Computed properties of TiRuNiAl (F-43m)

TiRuNiAl was derived from TiRuRhAl (F-43m) by replacing Rh by Ni.

The geometry is from r2SCAN (VASP, 450 eV cutoff) under symmetry constraints. Values from PBEsol (VASP) follow a separate relaxation.

Computing times, on virtual CPUs of a shared Intel Xeon server
Method | k-points | One run
r2SCAN (VASP) | 10×10×10 | 2 min on 1 CPU
PBEsol (VASP) | 10×10×10 | 27 s on 1 CPU
r2SCAN+SOC (VASP) | 10×10×10 | 14 min on 1 CPU
MS2 (VASP) | 10×10×10 | 2.3 min on 1 CPU
HSE06 (VASP) | 8×8×8 | 8.4 min on 4 CPUs
RPA@r2SCAN (VASP) | n/a | 33 min on 8 CPUs
One run is the wall time to compute the 4-atom cell from scratch, at fixed geometry with those k-points, plus any analysis of its bands, orbitals and charges, which differs between methods. HSE06 (VASP) takes its exact exchange from every second k-point along each axis. The RPA's time for a cell covers about twenty starts of its program, on the primitive cell and several k-meshes, which count as one run.

r2SCAN: This metal's shear constants change too much with the k-mesh or smearing to give. The properties listed below are for a state with no moment on Ni. The thermal expansion is from quasi-harmonic theory to first order, for the perfect crystal. Against 74 measured crystals, r2SCAN's mean coefficient was typically 10% off, and one time in ten 30% or more. PBEsol's was no worse, at 9% and 21%. The phonons were computed in supercells, with k-meshes of their own and a smearing of 0.3 eV. The learned potential's expansion is only a rough guide: typically 10% off PBEsol's, and at times a third or more. A metal's electrons add a small part, which the learned potential leaves out. The heat capacity is that of harmonic phonons and any free electrons at the static lattice, with the work of expansion. Against 65 measured crystals, the heat capacity in r2SCAN or PBEsol was typically 1.5% off, and one time in ten 5% or more.

data_TiRuNiAl
_symmetry_space_group_name_H-M 'F-43m'
_symmetry_Int_Tables_number 216
_cell_length_a 5.961
_cell_length_b 5.961
_cell_length_c 5.961
_cell_angle_alpha 90
_cell_angle_beta 90
_cell_angle_gamma 90
loop_
_atom_site_label
_atom_site_fract_x
_atom_site_fract_y
_atom_site_fract_z
Al1 0 0 0.5
Ti1 0 0 0
Ru1 0.25 0.25 0.25
Ni1 0.25 0.25 0.75

Method | Formation energy (eV/atom) | Volume per atom (Å³) | Mean linear thermal expansion coefficient at 300 K (10⁻⁶/K) | Heat capacity at constant pressure at 300 K (J/(K·mol of atoms))
r2SCAN | −0.737 | 13.24 | 8.01 | 23.2
PBEsol | −0.676 | 13.06 | 8.37 | 23.3

It has no band gap in r2SCAN, and the states at the Fermi level are mainly Ni d, Ti d and Ru d. It has none in HSE06 either. mTASK in the program VASP has no result, as it failed a test of convergence.

At 0 K, r2SCAN finds no imaginary vibration at the zone centre. The RPA's numerical error is about 5 meV per atom in a crystal with a clear gap and 15 in one without, or at times three times that, so it doesn't resolve smaller differences. Its formation energies count from magnetic elements whose own energies can be 0.1 to 0.2 eV per atom off. In RPA@r2SCAN (VASP), at the r2SCAN geometry, this crystal's formation energy from the elements is −0.657 eV/atom.